Computed properties of Pb4SnS5 (C2/m)

Pb4SnS5 was derived from Pb4SnTe5 (C2/m; itself made from PbTe by substitution) by replacing Te by S.

PBEsol: plane-wave DFT (VASP), gave the structure
PBE0: hybrid DFT (VASP), at the PBEsol geometry
MACE-MPA-0: machine-learned potential, relaxed for itself

Computing times, on virtual CPUs of a shared server
Method | k-points | One run
PBEsol (VASP) | 6×6×6 | not given
GLLB-SC (GPAW) | 6×6×6 | 3.9 min on 6 CPUs
PBE0 (VASP) | 3×3×3 | not given
One run is the wall time to compute the 10-atom cell from scratch, at fixed geometry with those k-points, plus any analysis of its bands, orbitals and charges, which differs between methods.

The PBE0 k-mesh misses a band edge, which was reached by a step of 0.60 eV along the PBEsol bands. Spin-orbit coupling is left out of the properties listed below, though the crystal holds Pb. The formation energy's elemental references include the S8 molecule. A review of the runs doubts the band gap from PBE0 (VASP), as the step to a band edge, which was taken from another method's bands, may not hold here.

The crystal is monoclinic (C2/m). Its primitive cell in JSON:
{"lattice_angstrom": [[0.0, -4.1506, 0.0], [-3.3884, 2.0753, -5.9892], [6.7765, -2.0753, -5.9916]], "species": ["Sn", "S", "S", "S", "S", "S", "Pb", "Pb", "Pb", "Pb"], "fractional": [[0.5, 0.5, 0.5], [0.0, 0.0, 0.0], [0.1939, 0.7902, 0.4024], [0.4035, 0.6012, 0.7943], [0.5965, 0.3988, 0.2057], [0.8061, 0.2098, 0.5976], [0.7009, 0.3022, 0.9004], [0.897, 0.0959, 0.3019], [0.103, 0.9041, 0.6981], [0.2991, 0.6978, 0.0996]]}

Band gap (eV): PBE0 gives 1.13
Formation energy (eV/atom): PBEsol gives −0.531, MACE-MPA-0 gives −0.513
Volume per atom (Å³): PBEsol gives 25.27, MACE-MPA-0 gives 26.80
Bulk modulus (GPa): MACE-MPA-0 gives 50

Local-orbital PBEsol in the program SIESTA disagrees on the band gap, giving 0.08 eV. GLLB-SC in the program GPAW disagrees on the band gap, giving 0.49 eV.

At 0 K, MACE-MPA-0 finds a vibration that is very soft or unstable.